Relaxed structures: TiPd6Bi

One point defect at a time was put into TiPd6Bi: Bi vacancy; Ti-on-Bi antisite. The perfect cell has 32 atoms. Its lattice was held, and the atoms relaxed.

TiPd6Bi (P4/mmm), relaxed in r2SCAN+D3(BJ)-ATM:
{"group": "P4/mmm", "cell": {"a": 3.982, "c": 7.994}, "sites": [["Bi", "1b", 0, 0, 0.5], ["Pd", "1c", 0.5, 0.5, 0], ["Pd", "1d", 0.5, 0.5, 0.5], ["Pd", "4i", 0, 0.5, 0.231], ["Ti", "1a", 0, 0, 0]]}

A neutral Bi vacancy in TiPd6Bi (P4/mmm), 32-atom cell, relaxed in r2SCAN:
{"group": "I4/mmm", "cell": {"a": 7.988, "c": 16.051}, "sites": [["Bi", "2b", 0, 0, 0.5], ["Bi", "4c", 0, 0.5, 0], ["Pd", "8f", 0.25, 0.25, 0.25], ["Pd", "8h", 0.2405, 0.2405, 0], ["Pd", "16n", 0, 0.2467, 0.1332], ["Pd", "16n", 0, 0.2498, 0.3665], ["Ti", "4d", 0, 0.5, 0.25], ["Ti", "4e", 0, 0, 0.2462]]}

A neutral Bi vacancy in TiPd6Bi (P4/mmm), 32-atom cell, relaxed in PBEsol:
{"group": "I4/mmm", "cell": {"a": 7.93, "c": 15.915}, "sites": [["Bi", "2b", 0, 0, 0.5], ["Bi", "4c", 0, 0.5, 0], ["Pd", "8f", 0.25, 0.25, 0.25], ["Pd", "8h", 0.2393, 0.2393, 0], ["Pd", "16n", 0, 0.2464, 0.1326], ["Pd", "16n", 0, 0.25, 0.3673], ["Ti", "4d", 0, 0.5, 0.25], ["Ti", "4e", 0, 0, 0.2466]]}

A neutral Bi vacancy in TiPd6Bi (P4/mmm), 32-atom cell, relaxed in r2SCAN+D3(BJ)-ATM:
{"group": "I4/mmm", "cell": {"a": 7.964, "c": 15.987}, "sites": [["Bi", "2b", 0, 0, 0.5], ["Bi", "4c", 0, 0.5, 0], ["Pd", "8f", 0.25, 0.25, 0.25], ["Pd", "8h", 0.24, 0.24, 0], ["Pd", "16n", 0, 0.2464, 0.1329], ["Pd", "16n", 0, 0.2498, 0.3669], ["Ti", "4d", 0, 0.5, 0.25], ["Ti", "4e", 0, 0, 0.2464]]}

A neutral Ti-on-Bi antisite in TiPd6Bi (P4/mmm), 32-atom cell, relaxed in r2SCAN:
{"group": "I4/mmm", "cell": {"a": 7.988, "c": 16.051}, "sites": [["Bi", "2b", 0, 0, 0.5], ["Bi", "4c", 0, 0.5, 0], ["Pd", "8f", 0.25, 0.25, 0.25], ["Pd", "8h", 0.2374, 0.2374, 0], ["Pd", "16n", 0, 0.2421, 0.1314], ["Pd", "16n", 0, 0.2521, 0.366], ["Ti", "2a", 0, 0, 0], ["Ti", "4d", 0, 0.5, 0.25], ["Ti", "4e", 0, 0, 0.2476]]}

A neutral Ti-on-Bi antisite in TiPd6Bi (P4/mmm), 32-atom cell, relaxed in PBEsol:
{"group": "I4/mmm", "cell": {"a": 7.93, "c": 15.915}, "sites": [["Bi", "2b", 0, 0, 0.5], ["Bi", "4c", 0, 0.5, 0], ["Pd", "8f", 0.25, 0.25, 0.25], ["Pd", "8h", 0.2388, 0.2388, 0], ["Pd", "16n", 0, 0.2423, 0.1309], ["Pd", "16n", 0, 0.2519, 0.3665], ["Ti", "2a", 0, 0, 0], ["Ti", "4d", 0, 0.5, 0.25], ["Ti", "4e", 0, 0, 0.2479]]}

A neutral Ti-on-Bi antisite in TiPd6Bi (P4/mmm), 32-atom cell, relaxed in r2SCAN+D3(BJ)-ATM:
{"group": "I4/mmm", "cell": {"a": 7.964, "c": 15.987}, "sites": [["Bi", "2b", 0, 0, 0.5], ["Bi", "4c", 0, 0.5, 0], ["Pd", "8f", 0.25, 0.25, 0.25], ["Pd", "8h", 0.2379, 0.2379, 0], ["Pd", "16n", 0, 0.2422, 0.1313], ["Pd", "16n", 0, 0.2521, 0.3662], ["Ti", "2a", 0, 0, 0], ["Ti", "4d", 0, 0.5, 0.25], ["Ti", "4e", 0, 0, 0.2477]]}
